Ga2AsBr (P-6m2)

This crystal was built from Ga2BiI (P-6m2; itself made from GaSe by substitution) by replacing I by Br, then replacing Bi by As.

How was it computed?
Structure relaxed by rev-vdW-DF2 in the program VASP.

Computing times, on virtual CPUs of a shared server
Method | k-points | One run
rev-vdW-DF2 (VASP) | 12×12×2 | 3.4 min on 16 CPUs
One run is the wall time to compute the 8-atom cell from scratch, at fixed geometry with those k-points, plus any analysis of its bands, orbitals and charges, which differs between methods.

A machine-learned potential finds that this structure, once disturbed, distorts and gains at least 123 meV per atom. The formation energy's elemental references include the Br2 molecule.

Where are the atoms?
data_Ga2AsBr
_symmetry_space_group_name_H-M 'P-6m2'
_symmetry_Int_Tables_number 187
_cell_length_a 4.003
_cell_length_b 4.003
_cell_length_c 18.101
_cell_angle_alpha 90
_cell_angle_beta 90
_cell_angle_gamma 120
loop_
_atom_site_label
_atom_site_fract_x
_atom_site_fract_y
_atom_site_fract_z
Ga1 0 0 0.0969
Ga2 0.6667 0.3333 0.3965
Br1 0.3333 0.6667 0.3077
As1 0.6667 0.3333 0.1326

What does the calculation predict?
Method | Band gap (eV) | Formation energy (eV/atom) | Volume per atom (Å³)
rev-vdW-DF2 | 0.24 | −0.249 | 31.39

The rev-vdW-DF2 gap is so narrow that the bands may be crossed or inverted. Local-orbital LDA in the program CP2K disagrees on the volume per atom, giving 28.60 Å³.